Relaxed structures: BP

In BP, one B atom in 36 was replaced by Cr, Mn or Pd. All runs used one cell of 72 atoms, in which the atoms and the lattice relaxed.

Cr substituting for B in BP (P63mc), 1 in 36, spin-polarized, relaxed in r2SCAN:
{"group": "P3m1", "cell": {"a": 9.638, "c": 10.631}, "sites": [["B", "1a", 0, 0, 0.5016], ["B", "1b", "1/3", "2/3", 0.0007], ["B", "1b", "1/3", "2/3", 0.5007], ["B", "1c", "2/3", "1/3", 0.4997], ["B", "1c", "2/3", "1/3", 0.9992], ["B", "3d", 0.1107, 0.5553, 0.7507], ["B", "3d", 0.1112, 0.5556, 0.2505], ["B", "3d", 0.1119, 0.2238, 0.2533], ["B", "3d", 0.1137, 0.2273, 0.747], ["B", "3d", 0.4442, 0.2221, 0.7501], ["B", "3d", 0.4446, 0.2223, 0.2495], ["B", "6e", 0.3345, 0.0005, 0.4999], ["B", "6e", 0.3374, 0.0003, 0.0011], ["Cr", "1a", 0, 0, 0.9867], ["P", "1a", 0, 0, 0.1981], ["P", "1a", 0, 0, 0.6896], ["P", "1b", "1/3", "2/3", 0.1877], ["P", "1b", "1/3", "2/3", 0.688], ["P", "1c", "2/3", "1/3", 0.1866], ["P", "1c", "2/3", "1/3", 0.6872], ["P", "3d", 0.1101, 0.5551, 0.9381], ["P", "3d", 0.1113, 0.5557, 0.4373], ["P", "3d", 0.1117, 0.2235, 0.4395], ["P", "3d", 0.1263, 0.2526, 0.9301], ["P", "3d", 0.4441, 0.222, 0.9372], ["P", "3d", 0.4447, 0.2223, 0.4367], ["P", "6e", 0.0005, 0.3336, 0.1879], ["P", "6e", 0.335, 0.0006, 0.686]]}

Cr substituting for B in BP (P63mc), 1 in 36, spin-polarized, relaxed in PBEsol:
{"group": "P3m1", "cell": {"a": 9.596, "c": 10.58}, "sites": [["B", "1a", 0, 0, 0.5016], ["B", "1b", "1/3", "2/3", 0.0008], ["B", "1b", "1/3", "2/3", 0.5008], ["B", "1c", "2/3", "1/3", 0.4999], ["B", "1c", "2/3", "1/3", 0.9992], ["B", "3d", 0.1108, 0.5554, 0.7508], ["B", "3d", 0.1112, 0.5556, 0.2506], ["B", "3d", 0.1118, 0.2236, 0.2528], ["B", "3d", 0.1135, 0.227, 0.747], ["B", "3d", 0.4441, 0.2221, 0.7502], ["B", "3d", 0.4447, 0.2223, 0.2496], ["B", "6e", 0.3344, 0.0005, 0.4999], ["B", "6e", 0.3377, 0.0008, 0.0016], ["Cr", "1a", 0, 0, 0.9842], ["P", "1a", 0, 0, 0.1956], ["P", "1a", 0, 0, 0.6897], ["P", "1b", "1/3", "2/3", 0.1878], ["P", "1b", "1/3", "2/3", 0.688], ["P", "1c", "2/3", "1/3", 0.1866], ["P", "1c", "2/3", "1/3", 0.6874], ["P", "3d", 0.1104, 0.5552, 0.9381], ["P", "3d", 0.1114, 0.5557, 0.4373], ["P", "3d", 0.1116, 0.2232, 0.4393], ["P", "3d", 0.1262, 0.2524, 0.9303], ["P", "3d", 0.4441, 0.222, 0.9373], ["P", "3d", 0.4447, 0.2224, 0.4367], ["P", "6e", 0.0005, 0.3335, 0.188], ["P", "6e", 0.3351, 0.0006, 0.6861]]}

Cr substituting for B in BP (P63mc), 1 in 36, spin-polarized, relaxed in r2SCAN+rVV10:
{"group": "P3m1", "cell": {"a": 9.624, "c": 10.618}, "sites": [["B", "1a", 0, 0, 0.5016], ["B", "1b", "1/3", "2/3", 0.0007], ["B", "1b", "1/3", "2/3", 0.5008], ["B", "1c", "2/3", "1/3", 0.4998], ["B", "1c", "2/3", "1/3", 0.9992], ["B", "3d", 0.1107, 0.5553, 0.7507], ["B", "3d", 0.1112, 0.5556, 0.2506], ["B", "3d", 0.1119, 0.2238, 0.2532], ["B", "3d", 0.1136, 0.2273, 0.747], ["B", "3d", 0.4441, 0.2221, 0.7501], ["B", "3d", 0.4446, 0.2223, 0.2495], ["B", "6e", 0.3345, 0.0005, 0.4999], ["B", "6e", 0.3375, 0.0004, 0.0012], ["Cr", "1a", 0, 0, 0.9862], ["P", "1a", 0, 0, 0.1977], ["P", "1a", 0, 0, 0.6896], ["P", "1b", "1/3", "2/3", 0.1877], ["P", "1b", "1/3", "2/3", 0.6881], ["P", "1c", "2/3", "1/3", 0.1866], ["P", "1c", "2/3", "1/3", 0.6873], ["P", "3d", 0.1101, 0.555, 0.9381], ["P", "3d", 0.1113, 0.5557, 0.4373], ["P", "3d", 0.1117, 0.2234, 0.4394], ["P", "3d", 0.1264, 0.2529, 0.9301], ["P", "3d", 0.4441, 0.222, 0.9372], ["P", "3d", 0.4447, 0.2223, 0.4367], ["P", "6e", 0.0005, 0.3336, 0.1879], ["P", "6e", 0.335, 0.0006, 0.686]]}

Mn substituting for B in BP (P63mc), 1 in 36, spin-polarized, relaxed in r2SCAN:
{"group": "P3m1", "cell": {"a": 9.617, "c": 10.673}, "sites": [["B", "1a", 0, 0, 0.5018], ["B", "1b", "1/3", "2/3", 0.0004], ["B", "1b", "1/3", "2/3", 0.5], ["B", "1c", "2/3", "1/3", 0.4993], ["B", "1c", "2/3", "1/3", 0.9993], ["B", "3d", 0.1109, 0.5554, 0.7503], ["B", "3d", 0.1109, 0.5555, 0.2498], ["B", "3d", 0.1127, 0.2255, 0.2564], ["B", "3d", 0.1137, 0.2273, 0.745], ["B", "3d", 0.4443, 0.2222, 0.7499], ["B", "3d", 0.4445, 0.2223, 0.2492], ["B", "6e", 0.3352, 0.0007, 0.5001], ["B", "6e", 0.3352, 0, 0.0004], ["Mn", "1a", 0, 0, 0.0044], ["P", "1a", 0, 0, 0.2098], ["P", "1a", 0, 0, 0.6879], ["P", "1b", "1/3", "2/3", 0.1871], ["P", "1b", "1/3", "2/3", 0.6872], ["P", "1c", "2/3", "1/3", 0.1862], ["P", "1c", "2/3", "1/3", 0.6867], ["P", "3d", 0.1107, 0.5553, 0.9372], ["P", "3d", 0.1112, 0.5556, 0.4366], ["P", "3d", 0.1125, 0.2249, 0.4409], ["P", "3d", 0.1228, 0.2456, 0.9267], ["P", "3d", 0.4442, 0.2221, 0.9367], ["P", "3d", 0.4446, 0.2223, 0.4361], ["P", "6e", 0.0007, 0.333, 0.1875], ["P", "6e", 0.3354, 0.0007, 0.6854]]}

Mn substituting for B in BP (P63mc), 1 in 36, spin-polarized, relaxed in PBEsol:
{"group": "P3m1", "cell": {"a": 9.575, "c": 10.626}, "sites": [["B", "1a", 0, 0, 0.5015], ["B", "1b", "1/3", "2/3", 0.0004], ["B", "1b", "1/3", "2/3", 0.5], ["B", "1c", "2/3", "1/3", 0.4994], ["B", "1c", "2/3", "1/3", 0.9994], ["B", "3d", 0.1109, 0.5554, 0.2498], ["B", "3d", 0.111, 0.5555, 0.7504], ["B", "3d", 0.1129, 0.2258, 0.2562], ["B", "3d", 0.1134, 0.2269, 0.7448], ["B", "3d", 0.4444, 0.2222, 0.75], ["B", "3d", 0.4445, 0.2223, 0.2492], ["B", "6e", 0.335, 0.0003, 0.0006], ["B", "6e", 0.3352, 0.0007, 0.5001], ["Mn", "1a", 0, 0, 0.0053], ["P", "1a", 0, 0, 0.2095], ["P", "1a", 0, 0, 0.6878], ["P", "1b", "1/3", "2/3", 0.1871], ["P", "1b", "1/3", "2/3", 0.6871], ["P", "1c", "2/3", "1/3", 0.1861], ["P", "1c", "2/3", "1/3", 0.6867], ["P", "3d", 0.1109, 0.5554, 0.9371], ["P", "3d", 0.1112, 0.5556, 0.4365], ["P", "3d", 0.1124, 0.2248, 0.4409], ["P", "3d", 0.1219, 0.2439, 0.9269], ["P", "3d", 0.4443, 0.2221, 0.9367], ["P", "3d", 0.4447, 0.2223, 0.4361], ["P", "6e", 0.0006, 0.333, 0.1874], ["P", "6e", 0.3355, 0.0008, 0.6855]]}

Mn substituting for B in BP (P63mc), 1 in 36, spin-polarized, relaxed in r2SCAN+rVV10:
{"group": "P3m1", "cell": {"a": 9.602, "c": 10.661}, "sites": [["B", "1a", 0, 0, 0.5018], ["B", "1b", "1/3", "2/3", 0.0004], ["B", "1b", "1/3", "2/3", 0.5], ["B", "1c", "2/3", "1/3", 0.4993], ["B", "1c", "2/3", "1/3", 0.9994], ["B", "3d", 0.1109, 0.5554, 0.7504], ["B", "3d", 0.1109, 0.5555, 0.2498], ["B", "3d", 0.1128, 0.2255, 0.2564], ["B", "3d", 0.1136, 0.2272, 0.7449], ["B", "3d", 0.4443, 0.2222, 0.7499], ["B", "3d", 0.4445, 0.2223, 0.2492], ["B", "6e", 0.3352, 0.0001, 0.0005], ["B", "6e", 0.3352, 0.0007, 0.5001], ["Mn", "1a", 0, 0, 0.0045], ["P", "1a", 0, 0, 0.2099], ["P", "1a", 0, 0, 0.6879], ["P", "1b", "1/3", "2/3", 0.1871], ["P", "1b", "1/3", "2/3", 0.6872], ["P", "1c", "2/3", "1/3", 0.1862], ["P", "1c", "2/3", "1/3", 0.6867], ["P", "3d", 0.1107, 0.5553, 0.9372], ["P", "3d", 0.1112, 0.5556, 0.4365], ["P", "3d", 0.1125, 0.2249, 0.441], ["P", "3d", 0.1228, 0.2455, 0.9266], ["P", "3d", 0.4442, 0.2221, 0.9367], ["P", "3d", 0.4446, 0.2223, 0.4361], ["P", "6e", 0.0007, 0.333, 0.1875], ["P", "6e", 0.3355, 0.0007, 0.6854]]}

Pd substituting for B in BP (P63mc), 1 in 36, relaxed in r2SCAN:
{"group": "P3m1", "cell": {"a": 9.6, "c": 10.697}, "sites": [["B", "1a", 0, 0, 0.5026], ["B", "1b", "1/3", "2/3", 0.0004], ["B", "1b", "1/3", "2/3", 0.4994], ["B", "1c", "2/3", "1/3", 0.499], ["B", "1c", "2/3", "1/3", 0.9996], ["B", "3d", 0.1106, 0.5553, 0.2494], ["B", "3d", 0.1111, 0.5556, 0.7499], ["B", "3d", 0.1127, 0.2255, 0.2585], ["B", "3d", 0.1141, 0.2282, 0.7448], ["B", "3d", 0.4444, 0.2222, 0.2488], ["B", "3d", 0.4445, 0.2223, 0.7499], ["B", "6e", 0.3332, 0, 0.0003], ["B", "6e", 0.3356, 0.0008, 0.5004], ["P", "1a", 0, 0, 0.2159], ["P", "1a", 0, 0, 0.6879], ["P", "1b", "1/3", "2/3", 0.187], ["P", "1b", "1/3", "2/3", 0.6863], ["P", "1c", "2/3", "1/3", 0.186], ["P", "1c", "2/3", "1/3", 0.6863], ["P", "3d", 0.1111, 0.5555, 0.4362], ["P", "3d", 0.1117, 0.5558, 0.9362], ["P", "3d", 0.1129, 0.2258, 0.4419], ["P", "3d", 0.1218, 0.2436, 0.9248], ["P", "3d", 0.4442, 0.2221, 0.9363], ["P", "3d", 0.4445, 0.2223, 0.4358], ["P", "6e", 0.0009, 0.3324, 0.1874], ["P", "6e", 0.3359, 0.001, 0.685], ["Pd", "1a", 0, 0, 0.0088]]}

Pd substituting for B in BP (P63mc), 1 in 36, relaxed in PBEsol:
{"group": "P3m1", "cell": {"a": 9.563, "c": 10.651}, "sites": [["B", "1a", 0, 0, 0.5023], ["B", "1b", "1/3", "2/3", 0.0005], ["B", "1b", "1/3", "2/3", 0.4995], ["B", "1c", "2/3", "1/3", 0.499], ["B", "1c", "2/3", "1/3", 0.9995], ["B", "3d", 0.1105, 0.5553, 0.2494], ["B", "3d", 0.1112, 0.5556, 0.7501], ["B", "3d", 0.113, 0.2259, 0.2584], ["B", "3d", 0.114, 0.228, 0.7445], ["B", "3d", 0.4444, 0.2222, 0.2488], ["B", "3d", 0.4446, 0.2223, 0.75], ["B", "6e", 0.3333, 0.0001, 0.0005], ["B", "6e", 0.3357, 0.0009, 0.5003], ["P", "1a", 0, 0, 0.2163], ["P", "1a", 0, 0, 0.688], ["P", "1b", "1/3", "2/3", 0.1871], ["P", "1b", "1/3", "2/3", 0.6863], ["P", "1c", "2/3", "1/3", 0.1858], ["P", "1c", "2/3", "1/3", 0.6862], ["P", "3d", 0.1111, 0.5556, 0.4361], ["P", "3d", 0.1117, 0.5559, 0.9363], ["P", "3d", 0.1129, 0.2258, 0.442], ["P", "3d", 0.1221, 0.2442, 0.9247], ["P", "3d", 0.4441, 0.2221, 0.9363], ["P", "3d", 0.4446, 0.2223, 0.4356], ["P", "6e", 0.0009, 0.3324, 0.1873], ["P", "6e", 0.336, 0.001, 0.685], ["Pd", "1a", 0, 0, 0.0092]]}

Pd substituting for B in BP (P63mc), 1 in 36, relaxed in r2SCAN+rVV10:
{"group": "P3m1", "cell": {"a": 9.586, "c": 10.684}, "sites": [["B", "1a", 0, 0, 0.5026], ["B", "1b", "1/3", "2/3", 0.0004], ["B", "1b", "1/3", "2/3", 0.4994], ["B", "1c", "2/3", "1/3", 0.499], ["B", "1c", "2/3", "1/3", 0.9996], ["B", "3d", 0.1106, 0.5553, 0.2494], ["B", "3d", 0.1111, 0.5556, 0.75], ["B", "3d", 0.1128, 0.2256, 0.2585], ["B", "3d", 0.1141, 0.2282, 0.7448], ["B", "3d", 0.4444, 0.2222, 0.2488], ["B", "3d", 0.4445, 0.2223, 0.75], ["B", "6e", 0.3332, 0.0001, 0.0003], ["B", "6e", 0.3356, 0.0008, 0.5004], ["P", "1a", 0, 0, 0.2159], ["P", "1a", 0, 0, 0.6879], ["P", "1b", "1/3", "2/3", 0.187], ["P", "1b", "1/3", "2/3", 0.6863], ["P", "1c", "2/3", "1/3", 0.1859], ["P", "1c", "2/3", "1/3", 0.6863], ["P", "3d", 0.1111, 0.5555, 0.4362], ["P", "3d", 0.1116, 0.5558, 0.9362], ["P", "3d", 0.1129, 0.2258, 0.4419], ["P", "3d", 0.1218, 0.2436, 0.9248], ["P", "3d", 0.4441, 0.2221, 0.9363], ["P", "3d", 0.4445, 0.2223, 0.4357], ["P", "6e", 0.0009, 0.3324, 0.1874], ["P", "6e", 0.3359, 0.001, 0.685], ["Pd", "1a", 0, 0, 0.0089]]}
